Relaxed structures: MgFeRh4Al2

In MgFeRh4Al2, every Mg atom was replaced by Ag, Cd, In or Hg. Each began in the structure of MgFeRh4Al2, and the atoms and the lattice relaxed within its symmetry.

MgFeRh4Al2 (P4/mmm), spin-polarized, relaxed in N12 (VASP):
{"group": "P4/mmm", "cell": {"a": 4.231, "c": 5.994}, "sites": [["Al", "1b", 0, 0, 0.5], ["Al", "1c", 0.5, 0.5, 0], ["Fe", "1d", 0.5, 0.5, 0.5], ["Mg", "1a", 0, 0, 0], ["Rh", "4i", 0, 0.5, 0.2575]]}

MgFeRh4Al2 (P4/mmm), spin-polarized, relaxed in r2SCAN+rVV10 (our DFT code):
{"group": "P4/mmm", "cell": {"a": 4.23, "c": 5.992}, "sites": [["Al", "1b", 0, 0, 0.5], ["Al", "1c", 0.5, 0.5, 0], ["Fe", "1d", 0.5, 0.5, 0.5], ["Mg", "1a", 0, 0, 0], ["Rh", "4i", 0, 0.5, 0.2563]]}

MgFeRh4Al2 (P4/mmm), spin-polarized, relaxed in HSE06 (our DFT code):
{"group": "P4/mmm", "cell": {"a": 4.236, "c": 6.001}, "sites": [["Al", "1b", 0, 0, 0.5], ["Al", "1c", 0.5, 0.5, 0], ["Fe", "1d", 0.5, 0.5, 0.5], ["Mg", "1a", 0, 0, 0], ["Rh", "4i", 0, 0.5, 0.256]]}

AgFeRh4Al2 (P4/mmm), spin-polarized, relaxed in r2SCAN+rVV10 (our DFT code):
{"group": "P4/mmm", "cell": {"a": 4.227, "c": 6.156}, "sites": [["Ag", "1a", 0, 0, 0], ["Al", "1b", 0, 0, 0.5], ["Al", "1c", 0.5, 0.5, 0], ["Fe", "1d", 0.5, 0.5, 0.5], ["Rh", "4i", 0, 0.5, 0.2645]]}

CdFeRh4Al2 (P4/mmm), spin-polarized, relaxed in PBEsol (our DFT code):
{"group": "P4/mmm", "cell": {"a": 4.254, "c": 6.117}, "sites": [["Al", "1b", 0, 0, 0.5], ["Al", "1c", 0.5, 0.5, 0], ["Cd", "1a", 0, 0, 0], ["Fe", "1d", 0.5, 0.5, 0.5], ["Rh", "4i", 0, 0.5, 0.2642]]}

CdFeRh4Al2 (P4/mmm), spin-polarized, relaxed in N12 (VASP):
{"group": "P4/mmm", "cell": {"a": 4.263, "c": 6.146}, "sites": [["Al", "1b", 0, 0, 0.5], ["Al", "1c", 0.5, 0.5, 0], ["Cd", "1a", 0, 0, 0], ["Fe", "1d", 0.5, 0.5, 0.5], ["Rh", "4i", 0, 0.5, 0.2654]]}

CdFeRh4Al2 (P4/mmm), spin-polarized, relaxed in r2SCAN+rVV10 (our DFT code):
{"group": "P4/mmm", "cell": {"a": 4.264, "c": 6.117}, "sites": [["Al", "1b", 0, 0, 0.5], ["Al", "1c", 0.5, 0.5, 0], ["Cd", "1a", 0, 0, 0], ["Fe", "1d", 0.5, 0.5, 0.5], ["Rh", "4i", 0, 0.5, 0.2634]]}

InFeRh4Al2 (P4/mmm), spin-polarized, not the ground state, relaxed in PBEsol (our DFT code):
{"group": "P4/mmm", "cell": {"a": 4.289, "c": 6.059}, "sites": [["Al", "1b", 0, 0, 0.5], ["Al", "1c", 0.5, 0.5, 0], ["Fe", "1d", 0.5, 0.5, 0.5], ["In", "1a", 0, 0, 0], ["Rh", "4i", 0, 0.5, 0.2613]]}

InFeRh4Al2 (P4/mmm), spin-polarized, not the ground state, relaxed in N12 (VASP):
{"group": "P4/mmm", "cell": {"a": 4.295, "c": 6.061}, "sites": [["Al", "1b", 0, 0, 0.5], ["Al", "1c", 0.5, 0.5, 0], ["Fe", "1d", 0.5, 0.5, 0.5], ["In", "1a", 0, 0, 0], ["Rh", "4i", 0, 0.5, 0.2614]]}

InFeRh4Al2 (P4/mmm), spin-polarized, not the ground state, relaxed in r2SCAN+rVV10 (our DFT code):
{"group": "P4/mmm", "cell": {"a": 4.293, "c": 6.075}, "sites": [["Al", "1b", 0, 0, 0.5], ["Al", "1c", 0.5, 0.5, 0], ["Fe", "1d", 0.5, 0.5, 0.5], ["In", "1a", 0, 0, 0], ["Rh", "4i", 0, 0.5, 0.2607]]}

HgFeRh4Al2 (P4/mmm), spin-polarized, relaxed in PBEsol (our DFT code):
{"group": "P4/mmm", "cell": {"a": 4.251, "c": 6.208}, "sites": [["Al", "1b", 0, 0, 0.5], ["Al", "1c", 0.5, 0.5, 0], ["Fe", "1d", 0.5, 0.5, 0.5], ["Hg", "1a", 0, 0, 0], ["Rh", "4i", 0, 0.5, 0.2673]]}

HgFeRh4Al2 (P4/mmm), spin-polarized, relaxed in N12 (VASP):
{"group": "P4/mmm", "cell": {"a": 4.265, "c": 6.225}, "sites": [["Al", "1b", 0, 0, 0.5], ["Al", "1c", 0.5, 0.5, 0], ["Fe", "1d", 0.5, 0.5, 0.5], ["Hg", "1a", 0, 0, 0], ["Rh", "4i", 0, 0.5, 0.2684]]}

HgFeRh4Al2 (P4/mmm), spin-polarized, relaxed in r2SCAN+rVV10 (our DFT code):
{"group": "P4/mmm", "cell": {"a": 4.264, "c": 6.196}, "sites": [["Al", "1b", 0, 0, 0.5], ["Al", "1c", 0.5, 0.5, 0], ["Fe", "1d", 0.5, 0.5, 0.5], ["Hg", "1a", 0, 0, 0], ["Rh", "4i", 0, 0.5, 0.2665]]}

HgFeRh4Al2 (P4/mmm), spin-polarized, relaxed in HSE06 (our DFT code):
{"group": "P4/mmm", "cell": {"a": 4.273, "c": 6.205}, "sites": [["Al", "1b", 0, 0, 0.5], ["Al", "1c", 0.5, 0.5, 0], ["Fe", "1d", 0.5, 0.5, 0.5], ["Hg", "1a", 0, 0, 0], ["Rh", "4i", 0, 0.5, 0.2666]]}
